Relaxed structures: VB2

The outermost plane of V on both faces of a (10-11) film of VB2 was replaced by Ti, Hf or Ta. The film has 12 atoms in its cell. They relaxed, at the in-plane lattice that an earlier step gave it.

A (10-11) film of VB2, about 8 Å thick, relaxed in PBEsol (our DFT code):
12
Lattice="2.9806 0 0 -1.4903 3.9484 0 0 0 19.5102" pbc="T T F"
B 0 3.372 6.54
B 0 0.061 6.926
V 1.49 1.752 6.937
B 0 1.112 8.43
V 0 3.376 8.791
B 1.49 1.686 9.1
B 1.49 2.809 10.41
V 0 1.12 10.719
B 0 3.384 11.08
B 1.49 0.487 12.584
V 1.49 2.744 12.574
B 0 1.124 12.97

A (10-11) film of VB2, about 8 Å thick, relaxed in r2SCAN (VASP):
12
Lattice="2.9806 0 0 -1.4903 3.9484 0 0 0 19.5102" pbc="T T F"
B 0 3.389 6.519
B 0 0.074 6.896
V 1.49 1.764 6.917
B 0 1.117 8.421
V 0 3.38 8.783
B 1.49 1.691 9.096
B 1.49 2.804 10.414
V 0 1.116 10.727
B 0 3.379 11.089
B 1.49 0.473 12.614
V 1.49 2.732 12.593
B 0 1.107 12.991

A (10-11) film of VB2, about 8 Å thick, with Ti for the outermost V, relaxed in PBEsol (our DFT code):
12
Lattice="2.9806 0 0 -1.4903 3.9484 0 0 0 19.4298" pbc="T T F"
B 0 3.433 6.484
Ti 1.49 1.8 6.777
B 0 0.089 6.904
B 0 1.142 8.37
V 0 3.399 8.756
B 1.49 1.695 9.047
B 1.49 2.801 10.383
V 0 1.096 10.674
B 0 3.354 11.06
B 1.49 0.459 12.526
Ti 1.49 2.696 12.653
B 0 1.063 12.945

A (10-11) film of VB2, about 8 Å thick, with Ti for the outermost V, relaxed in r2SCAN (VASP):
12
Lattice="2.9806 0 0 -1.4903 3.9484 0 0 0 19.4298" pbc="T T F"
B 0 3.452 6.456
Ti 1.49 1.818 6.748
B 0 0.105 6.874
B 0 1.149 8.36
V 0 3.405 8.753
B 1.49 1.701 9.039
B 1.49 2.795 10.391
V 0 1.09 10.677
B 0 3.347 11.07
B 1.49 0.442 12.556
Ti 1.49 2.678 12.681
B 0 1.043 12.974

A (10-11) film of VB2, about 8 Å thick, with Hf for the outermost V, relaxed in PBEsol (our DFT code):
12
Lattice="2.9806 0 0 -1.4903 3.9484 0 0 0 19.4298" pbc="T T F"
B 0 3.458 6.468
Hf 1.49 1.782 6.616
B 0 0.054 7.014
B 0 1.137 8.396
V 0 3.387 8.751
B 1.49 1.695 9.046
B 1.49 2.801 10.384
V 0 1.108 10.679
B 0 3.358 11.033
B 1.49 0.494 12.415
Hf 1.49 2.714 12.813
B 0 1.038 12.962

A (10-11) film of VB2, about 8 Å thick, with Hf for the outermost V, relaxed in r2SCAN (VASP):
12
Lattice="2.9806 0 0 -1.4903 3.9484 0 0 0 19.4298" pbc="T T F"
B 0 3.481 6.441
Hf 1.49 1.807 6.591
B 0 0.078 6.987
B 0 1.148 8.381
V 0 3.394 8.746
B 1.49 1.703 9.038
B 1.49 2.793 10.392
V 0 1.102 10.684
B 0 3.347 11.049
B 1.49 0.469 12.443
Hf 1.49 2.689 12.839
B 0 1.015 12.989

A (10-11) film of VB2, about 8 Å thick, with Ta for the outermost V, relaxed in PBEsol (our DFT code):
12
Lattice="2.9806 0 0 -1.4903 3.9484 0 0 0 19.4298" pbc="T T F"
B 0 3.442 6.38
B 0 0.088 6.781
Ta 1.49 1.776 6.789
B 0 1.089 8.429
V 0 3.376 8.741
B 1.49 1.683 9.066
B 1.49 2.813 10.364
V 0 1.12 10.689
B 0 3.407 11.001
B 1.49 0.46 12.649
Ta 1.49 2.72 12.641
B 0 1.054 13.05

A (10-11) film of VB2, about 8 Å thick, with Ta for the outermost V, relaxed in r2SCAN (VASP):
12
Lattice="2.9806 0 0 -1.4903 3.9484 0 0 0 19.4298" pbc="T T F"
B 0 3.45 6.351
B 0 0.096 6.732
Ta 1.49 1.782 6.769
B 0 1.092 8.423
V 0 3.38 8.737
B 1.49 1.689 9.058
B 1.49 2.807 10.372
V 0 1.116 10.693
B 0 3.404 11.006
B 1.49 0.452 12.697
Ta 1.49 2.714 12.661
B 0 1.046 13.079
